Relaxed structures: YPtSb

A uniaxial stress strained YPtSb along [111]. Positive strain is tensile. The atoms and the rest of the lattice relaxed, so that the only stress is the imposed one.

YPtSb (F-43m), -0.75% uniaxial strain along [111], relaxed in r2SCAN (VASP):
{"group": "R3m", "cell": {"a": 4.666, "c": 11.32}, "sites": [["Pt", "3a", 0, 0, 0.7497], ["Sb", "3a", 0, 0, 0.4997], ["Y", "3a", 0, 0, 0.0006]]}

YPtSb (F-43m), -0.75% uniaxial strain along [111], relaxed in PBEsol (Quantum ESPRESSO):
{"group": "R3m", "cell": {"a": 4.624, "c": 11.216}, "sites": [["Pt", "3a", 0, 0, 0.7498], ["Sb", "3a", 0, 0, 0.4996], ["Y", "3a", 0, 0, 0.0006]]}

YPtSb (F-43m), -1.5% uniaxial strain along [111], relaxed in r2SCAN (VASP):
{"group": "R3m", "cell": {"a": 4.677, "c": 11.234}, "sites": [["Pt", "3a", 0, 0, 0.7495], ["Sb", "3a", 0, 0, 0.4994], ["Y", "3a", 0, 0, 0.0012]]}

YPtSb (F-43m), -1.5% uniaxial strain along [111], relaxed in PBEsol (Quantum ESPRESSO):
{"group": "R3m", "cell": {"a": 4.634, "c": 11.131}, "sites": [["Pt", "3a", 0, 0, 0.7496], ["Sb", "3a", 0, 0, 0.4992], ["Y", "3a", 0, 0, 0.0012]]}

YPtSb (F-43m), -2.25% uniaxial strain along [111], relaxed in r2SCAN (VASP):
{"group": "R3m", "cell": {"a": 4.687, "c": 11.149}, "sites": [["Pt", "3a", 0, 0, 0.7492], ["Sb", "3a", 0, 0, 0.499], ["Y", "3a", 0, 0, 0.0018]]}

YPtSb (F-43m), -2.25% uniaxial strain along [111], relaxed in PBEsol (Quantum ESPRESSO):
{"group": "R3m", "cell": {"a": 4.644, "c": 11.046}, "sites": [["Pt", "3a", 0, 0, 0.7494], ["Sb", "3a", 0, 0, 0.4987], ["Y", "3a", 0, 0, 0.0019]]}

YPtSb (F-43m), -2.25% uniaxial strain along [111], other dimensions held, relaxed in r2SCAN (VASP):
{"group": "R3m", "cell": {"a": 4.656, "c": 11.149}, "sites": [["Pt", "3a", 0, 0, 0.7494], ["Sb", "3a", 0, 0, 0.4992], ["Y", "3a", 0, 0, 0.0014]]}

YPtSb (F-43m), -2.25% uniaxial strain along [111], other dimensions held, relaxed in PBEsol (Quantum ESPRESSO):
{"group": "R3m", "cell": {"a": 4.613, "c": 11.046}, "sites": [["Pt", "3a", 0, 0, 0.7495], ["Sb", "3a", 0, 0, 0.499], ["Y", "3a", 0, 0, 0.0015]]}
